Magnetic moments of Sc3Mn2Sn7 (Cmmm)

The starting structure is that of Nd3Ni2Sn7 (Cmmm), with Ni replaced by Mn, and Nd replaced by Sc.

Method
VASP relaxed the atoms and the lattice in PBE, with PBE PAW potentials (Sc_sv, Mn_pv, Sn_d), a 520 eV cutoff, Gaussian smearing of 0.1 eV and 6×6×6 k-points along the computed cell's own vectors. The spins are collinear and spin–orbit coupling is left out, so no moment has an orbital part. An atom's moment is the part within a sphere round it, so the atoms' moments needn't add up to the cell's. In a test, such moments on V to Ni lay typically 0.2 to 0.4 μB from measured ordered moments. In a test, a search of spin orders like the one below ended with antiparallel spins for three in four known antiferromagnets, and with parallel ones for seven in eight ferromagnets.

Computing times, on virtual CPUs of a shared Intel Xeon server
Method | k-points | Work | Runs | Total CPU time
PBE (VASP) | 6×6×6 | 1 cell of 12 atoms, relaxed | 12 | 20 h
A total includes any relaxation, mostly from another method's geometry, and further runs for band edges, spin states, other properties or references, whose cells and meshes can differ.

A machine-learned potential finds that the relaxed structure, once disturbed, distorts and gains about 31 meV per atom or more. The PBE formation energy is against the pure elements, each relaxed by the same method, and has no fitted corrections. In a test on known compounds, such values lay typically 0.05 eV per atom from measured enthalpies, and over 0.18 in one case of ten. It doesn't show whether the crystal is stable against other compounds.

Structure
The crystal is orthorhombic (Cmmm). Its 12-atom cell in POSCAR format:
Sc3Mn2Sn7
1.0
0 0 -4.2263
-4.8092 0 0
-2.4046 13.7831 0
Sc Mn Sn
3 2 7
Direct
0.5 0.5 0
0 0.1877 0.6246
0 0.8123 0.3754
0.5 0.3697 0.2605
0.5 0.6303 0.7395
0 0 0
0 0.4204 0.1593
0 0.5796 0.8407
0.5 0.1004 0.7993
0.5 0.8996 0.2007
0.5 0.2787 0.4427
0.5 0.7213 0.5573

Spin moments in μB, in the same order of atoms:
PBE: −0.07 −0.08 −0.08 2.35 2.35 −0.02 −0.06 −0.06 −0.06 −0.06 −0.04 −0.04

Results
Property | Method and value
Net spin moment of the 12-atom cell | PBE gives 4.13 μB
Formation energy | PBE gives −0.102 eV/atom
Volume | PBE gives 23.35 Å³ per atom

In PBE the state given has parallel spins, and no gap or one of under 0.1 eV. Its spins started with sizes of 4 μB on Mn. The crystal was first relaxed from a start with parallel spins, and two other patterns of signs were then tried at that geometry. The first state is the one given. The nearest other had antiparallel spins that cancel, and lay 16 meV per atom of Mn above it. An order that wasn't tried may lie lower. The relaxation kept the symmetry of the atoms and their starting spins. Any distortions of under 0.02 Å were then averaged out.